Cubic Lu4As3P from first principles

This crystal was modelled from LuSb (Fm-3m) by replacing 25% of the Sb by P in an ordered pattern, then replacing Sb by As.

Method
Structure relaxed by PBEsol in our DFT code. Relaxed separately: the machine-learned potential PET-MAD-S 1.6 and PBE (VASP).

Computing times, on virtual CPUs of a shared Intel Xeon (Granite Rapids) server
Method | k-points | One run
PBEsol (our DFT code) | 5×5×5 | 33 s on 1 CPU
PET-MAD-S 1.6 | n/a | under 1 s on 1 CPU
One run is the wall time to compute the 8-atom cell from scratch, at fixed geometry with those k-points, plus any analysis of its bands, orbitals and charges, which differs between methods.

 So the relaxed lattice, and any moduli, can be off. The formation energy's elemental references include orthorhombic P.

Structure
Cubic, Pm-3m (No. 221), with a = 5.565 Å
P 1b (1/2, 1/2, 1/2)
As 3d (0, 0, 1/2)
Lu 1a (0, 0, 0), 3c (0, 1/2, 1/2)

Stability
At 0 K, PBEsol finds no imaginary vibration at the zone centre.

Properties
Property | Method and value
Formation energy (eV/atom) | PBEsol gives −1.500, PET-MAD-S 1.6 gives −1.750, PBE gives −1.493
Volume per atom (Å³) | PBEsol gives 21.54, PET-MAD-S 1.6 gives 22.28, PBE gives 22.64
Bulk modulus (GPa) | PBEsol gives 90, PET-MAD-S 1.6 gives 89, PBE gives 85
Highest TO phonon at Γ (cm⁻¹) | PBEsol gives 255, PET-MAD-S 1.6 gives 247

It has no band gap in PBEsol.